Relaxed structures: SiO2

One point defect at a time was put into SiO2: O vacancy (site 2 of 3); O vacancy (site 3 of 3); Si vacancy. The perfect cell has 36 atoms. Its lattice was held, and the atoms relaxed.

A neutral O vacancy (site 2 of 3) in SiO2 (Ima2), 36-atom cell, relaxed in PBEsol:
35
Lattice="0 8.5677 0 9.8818 0 0 4.9409 4.2838 -7.6836" pbc="T T T"
O 4.478 6.181 -6.289
O 5.403 10.954 -6.289
O 10.411 6.191 -6.241
O 9.352 10.945 -6.241
O 12.414 7.668 -5.278
O 7.35 9.468 -5.278
O 9.882 8.568 -5.241
Si 4.082 7.201 -5.09
Si 10.845 7.275 -5.112
O 4.941 8.568 -5.117
Si 5.8 9.934 -5.09
Si 8.919 9.861 -5.112
O 5.478 2.191 -3.722
O 4.403 6.377 -3.722
O 10.688 6.635 -3.642
O 9.075 10.501 -3.642
O 9.882 4.284 -2.898
Si 8.834 3.111 -2.564
O 7.308 3.711 -2.601
O 2.574 4.857 -2.601
Si 10.929 5.456 -2.564
Si 5.715 3.287 -2.527
Si 4.167 5.28 -2.527
O 5.473 2.485 -1.119
O 9.2 2.489 -1.117
O 4.408 6.083 -1.119
O 10.564 6.079 -1.117
O 9.882 8.568 -0.373
O 4.941 8.568 -0.32
O 7.395 0.887 -0.079
O 2.487 7.681 -0.079
Si 5.826 1.323 -0.03
Si 8.969 1.301 -0.044
Si 4.056 7.245 -0.03
Si 0.913 7.266 -0.044

A neutral O vacancy (site 3 of 3) in SiO2 (Ima2), 36-atom cell, relaxed in PBEsol:
35
Lattice="0 8.5677 0 9.8818 0 0 4.9409 4.2838 -7.6836" pbc="T T T"
O 4.06 6.258 -6.251
O 10.762 6.258 -6.251
O 5.686 10.898 -6.236
O 9.137 10.898 -6.236
O 4.715 8.628 -5.33
O 10.107 8.628 -5.33
O 7.411 9.141 -5.218
Si 3.696 7.367 -5.11
Si 11.127 7.367 -5.11
Si 5.881 9.742 -5.118
Si 8.942 9.742 -5.118
O 4.085 6.71 -3.668
O 10.738 6.71 -3.668
O 5.659 10.417 -3.664
O 9.164 10.417 -3.664
O 4.942 4.302 -2.93
O 9.88 4.302 -2.93
Si 5.861 3.023 -2.569
Si 8.962 3.023 -2.569
O 7.411 3.506 -2.54
Si 4.001 5.554 -2.536
Si 10.822 5.554 -2.536
O 2.47 5.023 -2.397
O 5.417 2.433 -1.123
O 9.405 2.433 -1.123
O 4.511 6.191 -1.131
O 10.312 6.191 -1.131
O 7.411 0.837 -0.371
O 2.47 7.672 -0.285
O 4.917 8.604 -0.114
O 9.906 8.604 -0.114
Si 5.889 1.316 -0.042
Si 8.934 1.316 -0.042
Si 0.918 7.269 -0.019
Si 4.023 7.269 -0.019

A neutral Si vacancy in SiO2 (Ima2), 36-atom cell, spin-polarized, relaxed in PBEsol:
35
Lattice="0 8.5677 0 9.8818 0 0 4.9409 4.2838 -7.6836" pbc="T T T"
Si 5.752 11.577 -7.682
Si 8.861 11.689 -7.631
O 4.342 6.195 -6.282
O 9.138 10.899 -6.247
O 5.563 11.014 -6.178
O 10.774 5.69 -6.023
O 9.76 8.354 -5.561
O 4.857 8.64 -5.398
O 12.301 7.742 -5.287
Si 10.791 7.148 -5.204
Si 3.982 7.314 -5.169
Si 8.939 9.704 -5.167
O 7.359 9.334 -5.101
Si 5.827 9.874 -5.056
O 4.356 6.703 -3.724
O 10.482 6.667 -3.67
O 9.447 10.288 -3.736
O 5.475 10.483 -3.589
O 7.539 3.396 -2.904
O 10.032 4.187 -2.894
Si 9.076 2.91 -2.689
O 5.082 4.382 -2.697
O 2.544 5.151 -2.582
Si 10.847 5.533 -2.558
Si 5.99 3.046 -2.538
Si 4.088 5.646 -2.535
O 9.31 2.348 -1.192
O 10.437 6.12 -1.098
O 4.389 6.404 -1.136
O 5.836 2.616 -0.95
O 9.613 8.475 -0.248
O 4.858 0.204 -0.079
O 7.175 1.166 -0.126
O 2.352 7.822 -0.135
Si 8.838 1.319 -0.036
